Relaxed structures from a DFT study of Ga on Si's site in Si3N4 (P31c)

They can include metastable forms and reference structures, such as a clean host or a free molecule. Learned potentials proposed many of the starting structures, and made any amorphous part.

A periodic cell (GaN48Si35, charge -1), relaxed in r2SCAN:
84
Lattice="3.8763 -6.7139 5.6197 -7.7525 0 5.6197 -3.8763 -6.7139 -5.6197" pbc="T T T"
N -3.863 -6.729 -3.978
N -2.683 -8.865 -2.595
N -6.336 -6.7 -2.584
N -2.6 -4.609 -2.59
N -1.697 -11.219 -1.403
N -5.047 -9.332 -1.292
N -8.784 -6.401 -1.269
N -1.023 -6.387 -1.265
N -1.154 -2.63 -1.275
Si -3.576 -8.401 -1.165
N -3.89 -6.688 -1.19
Si -5.515 -6.12 -1.163
Si -2.557 -5.587 -1.163
N -5.615 -4.391 -1.227
Ga -1.359 -10.024 -0.023
Si -6.175 -9.599 -0.003
Si -7.973 -7.261 0.004
Si -0.203 -7.258 0.001
Si -5.235 -3.262 0.015
Si -2.307 -2.887 0.001
N -2.731 -8.756 0.234
N -6.33 -6.735 0.224
N -2.675 -4.573 0.223
N -5.583 -9.026 1.542
N -8.774 -7.03 1.543
N -1.039 -7.018 1.526
N -5.028 -4.07 1.545
N -1.691 -2.312 1.532
Si -10.309 -7.85 1.647
Si -2.577 -7.826 1.63
Si -1.625 -0.571 1.644
Si 0.309 -11.732 1.664
N -1.144 -10.874 1.655
Si -5.51 -7.29 1.652
N -3.893 -6.69 1.672
Si -3.568 -5.003 1.65
N -3.874 -11.183 2.503
N -7.74 -4.478 2.494
N -0.015 -4.493 2.458
Si -4.096 -12.867 2.817
Si -2.296 -10.532 2.834
Si -5.224 -10.154 2.816
Si -7.975 -6.164 2.822
Si -0.224 -6.183 2.801
Si -6.176 -3.818 2.81
Si 1.559 -3.845 2.786
Si -9.092 -3.443 2.803
Si -1.349 -3.448 2.802
N -6.505 -11.315 3.03
N -2.661 -8.835 3.033
N 1.388 -6.786 3.024
N -6.33 -6.689 3.039
N -2.638 -4.594 3.034
N -6.542 -2.133 3.029
N -5.004 -9.353 4.35
N -1.025 -6.397 4.348
N -5.554 -4.391 4.332
Si 2.234 -6.175 4.414
Si -6.452 -12.304 4.46
Si -3.554 -8.413 4.452
N -3.874 -6.71 4.467
Si -5.504 -6.125 4.46
Si -2.558 -5.586 4.455
Si -7.436 -1.709 4.456
N -7.663 -8.879 5.246
N -0.004 -8.949 5.311
N -3.871 -2.231 5.297
Si -6.179 -9.601 5.611
Si -0.218 -7.258 5.623
Si -5.217 -3.267 5.606
N -6.551 -11.293 5.846
N -2.626 -8.807 5.847
N 1.429 -6.746 5.833
N -2.667 -4.573 5.841
N -6.499 -2.119 5.834
N -6.321 -6.673 5.862
N -5.526 -9.037 7.138
N -5.035 -4.08 7.128
N -1.026 -7.012 7.158
Si -2.562 -7.822 7.271
Si -5.51 -7.303 7.254
N -3.882 -6.704 7.278
Si -3.572 -5.001 7.269
N -3.877 -6.735 10.074

A periodic cell (GaN48Si35, charge +1), relaxed in r2SCAN:
84
Lattice="3.8763 -6.7139 5.6197 -7.7525 0 5.6197 -3.8763 -6.7139 -5.6197" pbc="T T T"
N -3.864 -6.728 -3.977
N -2.683 -8.861 -2.603
N -6.331 -6.682 -2.595
N -2.601 -4.606 -2.6
N -1.699 -11.216 -1.42
N -5.045 -9.335 -1.299
N -8.781 -6.394 -1.279
N -1.019 -6.389 -1.277
N -1.154 -2.627 -1.282
Si -3.586 -8.409 -1.185
N -3.888 -6.684 -1.201
Si -5.527 -6.103 -1.169
Si -2.544 -5.576 -1.17
N -5.616 -4.382 -1.236
Ga -1.363 -10.034 -0.043
Si -6.181 -9.596 -0.014
Si -7.972 -7.261 -0.01
Si -0.199 -7.238 -0.006
Si -5.233 -3.255 0.006
Si -2.31 -2.885 -0.011
N -2.715 -8.738 0.216
N -6.326 -6.735 0.214
N -2.683 -4.573 0.213
N -5.585 -9.022 1.529
N -8.77 -7.025 1.53
N -1.033 -7.014 1.517
N -5.03 -4.063 1.535
N -1.698 -2.312 1.523
N -1.146 -10.862 1.641
Si -10.291 -7.85 1.638
Si -2.562 -7.82 1.63
Si -5.521 -7.296 1.643
Si -3.573 -4.983 1.645
Si -1.639 -0.581 1.638
Si 0.31 -11.718 1.658
N -3.892 -6.689 1.666
N -0.018 -4.487 2.442
N -3.877 -11.179 2.488
N -7.742 -4.475 2.48
Si -4.098 -12.864 2.806
Si -2.303 -10.532 2.829
Si -5.231 -10.15 2.796
Si -7.973 -6.157 2.805
Si -0.222 -6.17 2.795
Si -6.179 -3.812 2.797
Si 1.556 -3.845 2.766
Si -9.088 -3.439 2.799
Si -1.35 -3.445 2.789
N -6.51 -11.312 3.026
N -2.67 -8.833 3.018
N 1.39 -6.779 3.015
N -6.328 -6.684 3.03
N -2.634 -4.599 3.026
N -6.55 -2.126 3.019
N -5.011 -9.351 4.333
N -1.021 -6.393 4.336
N -5.558 -4.382 4.319
Si -3.558 -8.416 4.447
Si 2.222 -6.168 4.41
Si -5.511 -6.106 4.449
Si -6.44 -12.297 4.454
N -3.875 -6.704 4.459
Si -2.545 -5.58 4.452
Si -7.437 -1.72 4.451
N -7.662 -8.871 5.234
N -0.004 -8.944 5.297
N -3.871 -2.227 5.279
Si -6.165 -9.6 5.607
Si -0.221 -7.257 5.612
Si -5.214 -3.264 5.592
N -6.558 -11.287 5.838
N -2.626 -8.798 5.836
N -6.314 -6.674 5.85
N 1.429 -6.747 5.826
N -2.67 -4.571 5.835
N -6.495 -2.11 5.827
N -5.531 -9.037 7.133
N -1.023 -7.007 7.149
N -5.038 -4.075 7.114
Si -5.518 -7.308 7.247
Si -2.549 -7.821 7.263
N -3.882 -6.701 7.279
Si -3.577 -4.983 7.26
N -3.878 -6.73 10.078

A periodic cell (GaN48Si35, charge -3), relaxed in r2SCAN:
84
Lattice="3.8763 -6.7139 5.6197 -7.7525 0 5.6197 -3.8763 -6.7139 -5.6197" pbc="T T T"
N -3.873 -6.711 -3.994
N -2.724 -8.799 -2.595
N -6.346 -6.68 -2.605
N -2.626 -4.613 -2.595
N -5.063 -9.313 -1.255
N -8.752 -6.393 -1.26
N -1.05 -6.388 -1.265
N -1.146 -2.676 -1.282
N -3.927 -6.654 -1.196
Si -5.536 -6.099 -1.174
Si -2.583 -5.587 -1.164
N -5.61 -4.363 -1.232
Si -3.59 -8.378 -1.14
Ga -1.707 -10.155 -0.161
Si -6.206 -9.644 0.027
Si -7.961 -7.261 -0.003
Si -0.282 -7.327 0.008
Si -5.235 -3.241 0.016
Si -2.296 -2.892 0.01
N -6.333 -6.705 0.232
N -2.682 -4.57 0.233
N -2.756 -8.573 0.276
N -8.778 -7.042 1.53
N -5.032 -4.059 1.538
N -1.674 -2.313 1.538
Si 0.28 -11.71 1.636
N -1.147 -10.827 1.629
N -5.601 -9.014 1.554
Si -10.324 -7.852 1.623
N -1.057 -6.965 1.553
Si -1.623 -0.553 1.626
Si -2.59 -7.753 1.684
Si -5.52 -7.279 1.657
N -3.925 -6.639 1.736
Si -3.568 -4.975 1.68
N -3.824 -11.151 2.486
N -7.756 -4.499 2.48
N 0.037 -4.495 2.591
Si -4.118 -12.826 2.811
Si -2.266 -10.488 2.822
Si -5.196 -10.158 2.802
Si -7.998 -6.184 2.825
Si -0.224 -6.183 2.843
Si -6.19 -3.84 2.794
Si -9.114 -3.468 2.781
Si -1.313 -3.444 2.849
N -6.344 -11.402 3.005
N -6.355 -6.694 3.046
Si 1.627 -3.804 3.001
N -6.536 -2.162 3.003
N -2.671 -8.803 3.058
N 1.311 -6.95 3.053
N -2.629 -4.578 3.059
N -5.037 -9.345 4.346
Si 2.34 -6.29 4.308
N -5.576 -4.398 4.321
N -1.062 -6.401 4.376
Si -7.405 -1.786 4.448
Si -6.445 -12.33 4.465
Si -3.586 -8.404 4.471
N -3.905 -6.706 4.491
Si -5.536 -6.135 4.482
Si -2.593 -5.557 4.532
N -7.78 -8.949 5.247
N 0.008 -8.936 5.328
N -3.861 -2.211 5.253
Si -6.268 -9.62 5.581
Si -0.209 -7.235 5.621
Si -5.199 -3.253 5.588
N -6.542 -11.321 5.843
N 1.46 -6.719 5.779
N -6.49 -2.128 5.82
N -2.635 -8.802 5.851
N -6.376 -6.729 5.854
N -2.755 -4.577 5.908
N -5.568 -9.083 7.112
N -5.1 -3.943 7.1
Si -5.561 -7.359 7.248
N -1.026 -7.007 7.158
Si -2.587 -7.8 7.267
N -3.943 -6.742 7.292
Si -3.828 -4.986 7.588
N -4.894 -4.881 9.176
N -3.794 -6.852 10.104

A periodic cell (GaN48Si35, charge -1), relaxed in r2SCAN:
84
Lattice="3.8763 -6.7139 5.6197 -7.7525 0 5.6197 -3.8763 -6.7139 -5.6197" pbc="T T T"
N -3.879 -6.717 -3.979
N -2.664 -8.846 -2.614
N -6.328 -6.699 -2.593
N -2.63 -4.613 -2.589
N -1.632 -11.123 -1.296
N -5.07 -9.307 -1.305
N -8.789 -6.415 -1.286
N -1.029 -6.404 -1.272
N -5.55 -4.433 -1.255
N -1.167 -2.62 -1.278
Si -3.559 -8.441 -1.18
N -3.873 -6.735 -1.166
Si -5.502 -6.158 -1.155
Si -2.566 -5.603 -1.153
Si -1.364 -9.989 -0.001
Si -6.181 -9.599 -0.009
Si -7.992 -7.272 -0.008
Si -0.196 -7.25 0.009
Si -5.242 -3.26 -0.009
Si -2.319 -2.891 -0.007
N -2.675 -8.94 0.148
N -6.364 -6.745 0.208
N -2.687 -4.569 0.215
N -1.159 -10.815 1.541
N -5.573 -9.024 1.531
N -8.794 -7.012 1.524
N -0.917 -6.95 1.512
N -5.036 -4.023 1.543
N -1.695 -2.314 1.521
Si 0.308 -11.727 1.644
Si -10.317 -7.839 1.634
Si -5.538 -7.278 1.639
N -3.996 -6.62 1.648
Si -3.6 -4.991 1.644
Si -1.632 -0.58 1.639
Ga -2.569 -7.821 1.658
N -3.874 -11.198 2.506
N -7.758 -4.472 2.5
N 0.018 -4.452 2.529
Si -4.094 -12.88 2.808
Si -2.297 -10.544 2.838
Si -5.215 -10.146 2.813
Si -7.992 -6.162 2.816
Si -0.19 -6.148 2.798
Si -6.187 -3.811 2.807
Si 1.593 -3.816 2.816
Si -9.113 -3.443 2.811
Si -1.355 -3.44 2.804
N -6.5 -11.313 3.02
N -6.368 -6.712 3.035
N 1.452 -6.679 3.026
N -2.633 -4.593 3.016
N -6.549 -2.129 3.042
N -2.629 -8.914 3.152
N -1.007 -6.387 4.338
N -5.564 -4.408 4.33
Si -6.436 -12.301 4.447
N -5.051 -9.334 4.354
N -3.86 -6.724 4.446
Si -5.491 -6.148 4.425
Si 2.265 -6.13 4.446
Si -2.551 -5.595 4.432
Si -3.561 -8.436 4.473
Si -7.445 -1.704 4.456
N -7.758 -8.948 5.317
N -0.009 -8.941 5.292
N -3.888 -2.245 5.307
Si -6.195 -9.601 5.623
Si -0.216 -7.254 5.609
Si -5.232 -3.285 5.613
N -6.542 -11.296 5.839
N -6.287 -6.75 5.811
N 1.43 -6.73 5.831
N -2.664 -4.579 5.824
N -6.511 -2.123 5.832
N -2.653 -8.836 5.874
N -5.028 -4.095 7.146
N -5.57 -9.029 7.158
N -1.02 -7.027 7.15
Si -2.554 -7.837 7.274
Si -5.499 -7.291 7.254
N -3.865 -6.711 7.269
Si -3.553 -5.011 7.253
N -3.866 -6.719 10.084

A periodic cell (GaN48Si35, charge +1), relaxed in r2SCAN:
84
Lattice="3.8763 -6.7139 5.6197 -7.7525 0 5.6197 -3.8763 -6.7139 -5.6197" pbc="T T T"
N -3.885 -6.72 -3.952
N -2.671 -8.846 -2.606
N -6.331 -6.694 -2.592
N -2.633 -4.616 -2.587
N -1.643 -11.122 -1.299
N -5.074 -9.316 -1.305
N -8.79 -6.413 -1.287
N -1.028 -6.403 -1.279
N -5.559 -4.429 -1.258
N -1.171 -2.621 -1.28
Si -3.574 -8.46 -1.178
Si -5.525 -6.145 -1.154
Si -2.55 -5.592 -1.151
N -3.877 -6.734 -1.124
Si -1.357 -10.001 -0.008
Si -6.196 -9.604 -0.015
Si -8.001 -7.276 -0.012
Si -0.189 -7.247 -0.009
Si -5.244 -3.258 -0.016
Si -2.324 -2.885 -0.012
N -2.666 -8.932 0.147
N -6.363 -6.755 0.208
N -2.694 -4.569 0.216
N -1.163 -10.813 1.538
N -5.582 -9.035 1.527
N -8.797 -7.012 1.522
N -0.907 -6.937 1.502
N -5.046 -4.026 1.536
N -1.704 -2.316 1.521
Si 0.303 -11.717 1.648
Si -10.31 -7.841 1.637
Si -5.565 -7.306 1.639
Si -3.603 -4.959 1.643
Si -1.649 -0.589 1.642
Ga -2.534 -7.833 1.663
N -3.99 -6.631 1.652
N -3.882 -11.2 2.493
N -7.764 -4.469 2.488
N 0.015 -4.449 2.518
Si -4.101 -12.881 2.807
Si -2.304 -10.558 2.831
Si -5.228 -10.159 2.805
Si -7.998 -6.151 2.803
Si -0.183 -6.142 2.801
Si -6.198 -3.807 2.802
Si 1.593 -3.819 2.809
Si -9.117 -3.441 2.809
Si -1.358 -3.438 2.794
N -6.509 -11.323 3.019
N -6.366 -6.702 3.027
N 1.456 -6.677 3.021
N -2.632 -4.601 3.013
N -6.558 -2.125 3.039
N -2.642 -8.923 3.145
N -5.063 -9.343 4.346
N -1.005 -6.39 4.333
N -5.574 -4.401 4.326
N -3.868 -6.724 4.408
Si -5.51 -6.127 4.421
Si 2.255 -6.126 4.449
Si -2.536 -5.591 4.43
Si -6.43 -12.3 4.45
Si -3.579 -8.458 4.471
Si -7.453 -1.715 4.458
N -7.762 -8.945 5.311
N -0.013 -8.942 5.283
N -3.895 -2.245 5.297
Si -6.198 -9.607 5.624
Si -0.218 -7.257 5.607
Si -5.237 -3.283 5.609
N -6.554 -11.299 5.84
N -6.28 -6.757 5.804
N 1.429 -6.734 5.83
N -2.676 -4.585 5.818
N -6.517 -2.12 5.838
N -2.657 -8.828 5.865
N -1.021 -7.024 7.146
N -5.033 -4.092 7.141
N -5.581 -9.033 7.155
Si -2.544 -7.839 7.273
Si -5.508 -7.304 7.253
N -3.869 -6.716 7.251
Si -3.562 -5.003 7.25
N -3.87 -6.72 10.092

A periodic cell (GaN48Si35, charge +1, atomic moments summing to 1.4 μB), relaxed in r2SCAN:
84
Lattice="3.8763 -6.7139 5.6197 -7.7525 0 5.6197 -3.8763 -6.7139 -5.6197" pbc="T T T"
N -3.88 -6.72 -3.946
N -2.662 -8.848 -2.609
N -6.326 -6.698 -2.587
N -2.632 -4.612 -2.583
N -1.641 -11.124 -1.303
N -5.064 -9.318 -1.303
N -8.784 -6.41 -1.284
N -1.029 -6.404 -1.275
N -5.549 -4.429 -1.256
N -1.167 -2.617 -1.275
Si -3.564 -8.452 -1.182
Si -5.52 -6.146 -1.15
N -3.875 -6.735 -1.098
Si -2.555 -5.59 -1.149
Si -1.362 -10.012 -0.001
Si -6.189 -9.604 -0.009
Si -7.996 -7.27 -0.009
Si -0.179 -7.236 -0.015
Si -5.244 -3.254 -0.015
Si -2.32 -2.882 -0.011
N -2.668 -8.941 0.147
N -6.359 -6.747 0.215
N -2.683 -4.57 0.222
N -1.157 -10.819 1.54
N -5.567 -9.032 1.527
N -8.794 -7.011 1.525
N -0.906 -6.938 1.503
N -5.048 -4.024 1.537
N -1.695 -2.315 1.521
Si 0.313 -11.727 1.65
Si -10.311 -7.837 1.633
Si -5.577 -7.304 1.645
Si -3.599 -4.94 1.646
Si -1.639 -0.581 1.643
Ga -2.544 -7.846 1.663
N -3.989 -6.623 1.664
N -3.874 -11.201 2.5
N -7.761 -4.466 2.497
N 0.015 -4.456 2.532
Si -4.095 -12.884 2.809
Si -2.297 -10.562 2.837
Si -5.221 -10.159 2.807
Si -0.175 -6.156 2.821
Si -7.998 -6.148 2.805
Si -6.195 -3.8 2.804
Si 1.605 -3.815 2.802
Si -9.113 -3.439 2.816
Si -1.363 -3.432 2.797
N -6.508 -11.315 3.022
N -6.37 -6.707 3.035
N 1.458 -6.685 3.024
N -2.628 -4.598 3.016
N -6.553 -2.122 3.042
N -2.631 -8.922 3.146
N -5.062 -9.333 4.343
N -1.006 -6.393 4.338
N -5.565 -4.399 4.323
Si -6.429 -12.302 4.45
N -3.867 -6.722 4.376
Si -5.51 -6.125 4.421
Si -2.534 -5.586 4.433
Si -3.569 -8.454 4.473
Si 2.264 -6.14 4.451
Si -7.447 -1.706 4.458
N -7.759 -8.948 5.341
N -0.01 -8.941 5.289
N -3.886 -2.241 5.303
Si -6.179 -9.614 5.634
Si -0.214 -7.257 5.616
Si -5.231 -3.28 5.606
N -6.547 -11.298 5.842
N -6.28 -6.746 5.808
N 1.43 -6.73 5.834
N -2.666 -4.582 5.822
N -6.512 -2.122 5.838
N -2.656 -8.828 5.868
N -5.029 -4.096 7.137
N -5.573 -9.029 7.159
N -1.018 -7.025 7.15
N -3.863 -6.712 7.233
Si -2.546 -7.837 7.275
Si -5.496 -7.296 7.251
Si -3.553 -5.008 7.251
N -3.865 -6.716 10.086

A periodic cell (GaN48Si35, atomic moments summing to 0.7 μB), relaxed in r2SCAN:
84
Lattice="3.8763 -6.7139 5.6197 -7.7525 0 5.6197 -3.8763 -6.7139 -5.6197" pbc="T T T"
N -3.879 -6.722 -3.946
N -2.664 -8.847 -2.606
N -6.328 -6.704 -2.59
N -2.629 -4.618 -2.588
N -1.63 -11.128 -1.299
N -5.072 -9.31 -1.309
N -8.787 -6.418 -1.288
N -1.023 -6.408 -1.279
N -5.551 -4.434 -1.259
N -1.166 -2.625 -1.282
Si -3.561 -8.464 -1.172
Si -5.518 -6.152 -1.156
Si -2.546 -5.597 -1.152
N -3.873 -6.738 -1.103
Si -1.357 -10 -0.006
Si -6.187 -9.607 -0.019
Si -7.998 -7.278 -0.012
Si -0.189 -7.258 -0.002
Si -5.241 -3.257 -0.02
Si -2.318 -2.885 -0.013
N -2.672 -8.949 0.155
N -6.362 -6.751 0.209
N -2.685 -4.57 0.214
N -1.157 -10.821 1.538
N -5.574 -9.039 1.525
N -8.794 -7.018 1.521
N -0.91 -6.941 1.5
N -5.043 -4.029 1.534
N -1.696 -2.317 1.517
Si 0.31 -11.726 1.645
Si -10.313 -7.846 1.637
Si -5.57 -7.31 1.636
N -3.987 -6.63 1.648
Si -3.593 -4.952 1.641
Si -1.637 -0.587 1.64
Ga -2.524 -7.847 1.659
N -3.874 -11.207 2.498
N -7.759 -4.474 2.489
N 0.022 -4.453 2.524
Si -4.096 -12.886 2.805
Si -2.298 -10.558 2.829
Si -5.218 -10.164 2.808
Si -7.996 -6.159 2.804
Si -0.18 -6.148 2.792
Si -6.194 -3.807 2.801
Si 1.595 -3.819 2.815
Si -9.112 -3.445 2.807
Si -1.345 -3.439 2.795
N -6.503 -11.325 3.015
N -6.363 -6.707 3.026
N 1.459 -6.683 3.02
N -2.628 -4.596 3.012
N -6.551 -2.127 3.037
N -2.629 -8.924 3.146
N -5.056 -9.343 4.345
N -1.003 -6.393 4.328
N -5.567 -4.404 4.323
Si -6.433 -12.305 4.447
N -3.864 -6.725 4.38
Si -5.507 -6.135 4.421
Si 2.264 -6.133 4.445
Si -2.532 -5.592 4.426
Si -3.568 -8.459 4.464
Si -7.446 -1.711 4.455
N -7.757 -8.953 5.31
N -0.008 -8.942 5.284
N -3.889 -2.249 5.301
Si -6.197 -9.609 5.62
Si -0.212 -7.256 5.604
Si -5.236 -3.284 5.611
N -6.543 -11.303 5.839
N -6.28 -6.757 5.803
N 1.434 -6.734 5.83
N -2.67 -4.587 5.816
N -6.514 -2.124 5.834
N -2.654 -8.833 5.865
N -1.017 -7.031 7.144
N -5.03 -4.095 7.142
N -5.572 -9.035 7.152
Si -5.501 -7.302 7.25
N -3.865 -6.716 7.235
Si -3.558 -5.01 7.248
Si -2.548 -7.84 7.269
N -3.865 -6.724 10.085

A periodic cell (GaN48Si35, charge -2, atomic moments summing to 0.4 μB), relaxed in r2SCAN:
84
Lattice="3.8763 -6.7139 5.6197 -7.7525 0 5.6197 -3.8763 -6.7139 -5.6197" pbc="T T T"
N -3.89 -6.742 -3.97
N -2.666 -8.857 -2.604
N -6.34 -6.697 -2.583
N -2.638 -4.63 -2.586
N -1.638 -11.127 -1.295
N -5.087 -9.316 -1.322
N -8.781 -6.395 -1.278
N -1.036 -6.42 -1.273
N -1.175 -2.617 -1.275
Si -3.572 -8.458 -1.168
N -3.876 -6.754 -1.173
N -5.538 -4.465 -1.23
Si -5.51 -6.185 -1.12
Si -2.574 -5.619 -1.148
Si -6.246 -9.616 -0.066
Si -1.378 -10.004 0.015
Si -7.982 -7.275 -0.009
Si -0.206 -7.259 0.018
Si -5.275 -3.235 -0.027
Si -2.332 -2.885 -0.009
N -2.696 -8.961 0.168
N -6.351 -6.788 0.243
N -2.682 -4.563 0.203
N -1.161 -10.853 1.539
N -5.707 -9.077 1.469
N -8.8 -7.033 1.523
N -0.938 -6.949 1.51
N -5.048 -4.007 1.534
N -1.702 -2.316 1.517
Si -10.326 -7.855 1.636
N -3.986 -6.606 1.589
Si -3.613 -4.984 1.62
Si 0.299 -11.758 1.651
Ga -2.599 -7.856 1.711
Si -5.486 -7.373 1.709
Si -1.649 -0.584 1.65
N -3.853 -11.155 2.517
N -7.771 -4.481 2.499
N 0.016 -4.457 2.518
Si -4.1 -12.839 2.81
Si -5.179 -10.048 2.813
Si -7.991 -6.178 2.813
Si -0.2 -6.155 2.793
Si -6.198 -3.811 2.796
Si 1.59 -3.822 2.815
Si -9.125 -3.454 2.824
Si -1.361 -3.449 2.79
Si -2.255 -10.553 2.865
N -6.467 -11.3 3.007
N -6.378 -6.727 3.044
N 1.446 -6.676 3.029
N -2.64 -4.597 2.998
N -6.564 -2.126 3.03
N -2.39 -8.917 3.235
N -1.009 -6.373 4.337
N -5.594 -4.417 4.326
Si -6.43 -12.285 4.434
N -5.061 -9.414 4.442
Si -3.606 -8.45 4.354
N -3.872 -6.722 4.432
Si -5.502 -6.16 4.423
Si 2.262 -6.132 4.45
Si -2.569 -5.607 4.412
Si -7.452 -1.699 4.449
N -3.94 -2.244 5.23
N -7.771 -8.962 5.345
N -0.017 -8.932 5.305
Si -0.23 -7.246 5.612
Si -5.255 -3.29 5.601
Si -6.213 -9.631 5.673
N -2.689 -8.814 5.841
N -6.297 -6.752 5.82
N 1.423 -6.73 5.834
N -2.703 -4.59 5.789
N -6.538 -2.137 5.836
N -6.567 -11.323 5.855
N -5.028 -4.085 7.144
N -5.6 -9.029 7.197
Si -2.572 -7.836 7.246
N -1.033 -7.004 7.152
Si -5.503 -7.292 7.258
N -3.876 -6.701 7.271
Si -3.541 -4.997 7.254
N -3.865 -6.714 10.08

A periodic cell (GaN48Si35, charge -3), relaxed in r2SCAN:
84
Lattice="3.8763 -6.7139 5.6197 -7.7525 0 5.6197 -3.8763 -6.7139 -5.6197" pbc="T T T"
N -3.832 -6.703 -3.979
N -2.627 -8.816 -2.62
N -6.234 -6.675 -2.581
N -2.595 -4.594 -2.602
N -1.621 -11.104 -1.308
N -5.039 -9.302 -1.309
N -8.737 -6.38 -1.263
N -0.996 -6.384 -1.286
N -5.493 -4.434 -1.277
N -1.136 -2.59 -1.299
Si -3.537 -8.433 -1.19
N -3.821 -6.726 -1.169
Si -2.53 -5.581 -1.157
Si -5.438 -6.146 -1.147
Si -1.349 -9.976 -0.011
Si -6.164 -9.627 -0.036
Si -7.952 -7.262 -0.005
Si -0.174 -7.227 0.002
Si -5.224 -3.275 -0.003
Si -2.288 -2.88 -0.014
N -2.653 -8.924 0.146
N -6.326 -6.735 0.2
N -2.65 -4.56 0.203
N -1.132 -10.807 1.528
N -5.549 -9.027 1.513
N -8.76 -7 1.518
N -0.887 -6.941 1.511
N -5.001 -4.037 1.532
N -1.66 -2.307 1.516
Si 0.338 -11.717 1.641
Si -10.285 -7.829 1.609
Si -5.505 -7.275 1.631
N -3.973 -6.612 1.614
Si -1.579 -0.587 1.635
Ga -2.546 -7.793 1.669
Si -3.537 -4.976 1.698
N -3.849 -11.223 2.502
N -7.729 -4.447 2.479
N 0.04 -4.408 2.484
Si -4.01 -12.916 2.841
Si -2.272 -10.557 2.83
Si -5.2 -10.166 2.784
Si -7.958 -6.132 2.801
Si -0.179 -6.088 2.79
Si 1.593 -3.784 2.805
Si -6.162 -3.713 2.757
Si -1.392 -3.476 2.813
Si -9.074 -3.412 2.791
N -6.545 -2.044 2.931
N -6.493 -11.296 3.039
N -6.354 -6.71 3.016
N 1.464 -6.644 3.006
N -2.596 -4.616 3.03
N -2.625 -8.931 3.126
N -5.067 -9.374 4.323
N -0.844 -6.345 4.35
N -5.564 -4.377 4.303
Si -6.398 -12.292 4.447
N -3.896 -6.803 4.404
Si -5.462 -6.126 4.391
Si 2.294 -6.12 4.422
Si -7.389 -1.667 4.364
Si -3.58 -8.502 4.456
Si -2.421 -6.044 4.999
N 0.012 -8.951 5.269
N -7.747 -8.932 5.305
N -3.858 -2.228 5.288
Si -6.187 -9.593 5.61
Si -0.139 -7.262 5.629
Si -5.213 -3.263 5.58
N -6.524 -11.283 5.838
N -6.279 -6.719 5.789
N 1.514 -6.742 5.819
N -6.477 -2.083 5.787
N -2.727 -8.999 5.862
N -2.673 -4.56 5.889
Si -2.477 -7.599 6.923
N -5.577 -9.004 7.138
N -5.029 -4.027 7.143
Si -5.496 -7.261 7.242
N -0.788 -7.171 7.255
N -3.915 -6.643 7.32
Si -3.585 -4.961 7.296
N -3.831 -6.687 10.08
